Relaxed structures: CaTi2O4

A uniaxial stress strained CaTi2O4 along [010]. Positive strain is tensile. The atoms and the rest of the lattice relaxed, so that the only stress is the imposed one.

CaTi2O4 (Cmcm), relaxed in PBE (Quantum ESPRESSO):
{"group": "Cmcm", "cell": {"a": 3.073, "b": 9.811, "c": 10.13}, "sites": [["Ca", "4c", 0, 0.38, 0.25], ["O", "4b", 0, 0.5, 0], ["O", "4c", 0, 0.0615, 0.25], ["O", "8f", 0, 0.2327, 0.6067], ["Ti", "8f", 0, 0.1242, 0.0647]]}

CaTi2O4 (Cmcm), -1.6% uniaxial strain along [010], relaxed in PBE (Quantum ESPRESSO):
{"group": "Cmcm", "cell": {"a": 3.091, "b": 9.654, "c": 10.175}, "sites": [["Ca", "4c", 0, 0.3794, 0.25], ["O", "4b", 0, 0.5, 0], ["O", "4c", 0, 0.0621, 0.25], ["O", "8f", 0, 0.2323, 0.6065], ["Ti", "8f", 0, 0.124, 0.0645]]}

CaTi2O4 (Cmcm), -0.8% uniaxial strain along [010], relaxed in PBE (Quantum ESPRESSO):
{"group": "Cmcm", "cell": {"a": 3.082, "b": 9.732, "c": 10.152}, "sites": [["Ca", "4c", 0, 0.3797, 0.25], ["O", "4b", 0, 0.5, 0], ["O", "4c", 0, 0.0618, 0.25], ["O", "8f", 0, 0.2325, 0.6066], ["Ti", "8f", 0, 0.1241, 0.0646]]}

CaTi2O4 (Cmcm), +0.8% uniaxial strain along [010], relaxed in PBE (Quantum ESPRESSO):
{"group": "Cmcm", "cell": {"a": 3.065, "b": 9.889, "c": 10.109}, "sites": [["Ca", "4c", 0, 0.3803, 0.25], ["O", "4b", 0, 0.5, 0], ["O", "4c", 0, 0.0612, 0.25], ["O", "8f", 0, 0.2329, 0.6068], ["Ti", "8f", 0, 0.1242, 0.0648]]}

CaTi2O4 (Cmcm), +1.6% uniaxial strain along [010], relaxed in PBE (Quantum ESPRESSO):
{"group": "Cmcm", "cell": {"a": 3.057, "b": 9.968, "c": 10.087}, "sites": [["Ca", "4c", 0, 0.3806, 0.25], ["O", "4b", 0, 0.5, 0], ["O", "4c", 0, 0.061, 0.25], ["O", "8f", 0, 0.233, 0.6069], ["Ti", "8f", 0, 0.1243, 0.0649]]}

CaTi2O4 (Cmcm), +1.6% uniaxial strain along [010], other dimensions held, relaxed in PBE (Quantum ESPRESSO):
{"group": "Cmcm", "cell": {"a": 3.073, "b": 9.968, "c": 10.13}, "sites": [["Ca", "4c", 0, 0.3804, 0.25], ["O", "4b", 0, 0.5, 0], ["O", "4c", 0, 0.0611, 0.25], ["O", "8f", 0, 0.2331, 0.6065], ["Ti", "8f", 0, 0.1242, 0.0648]]}
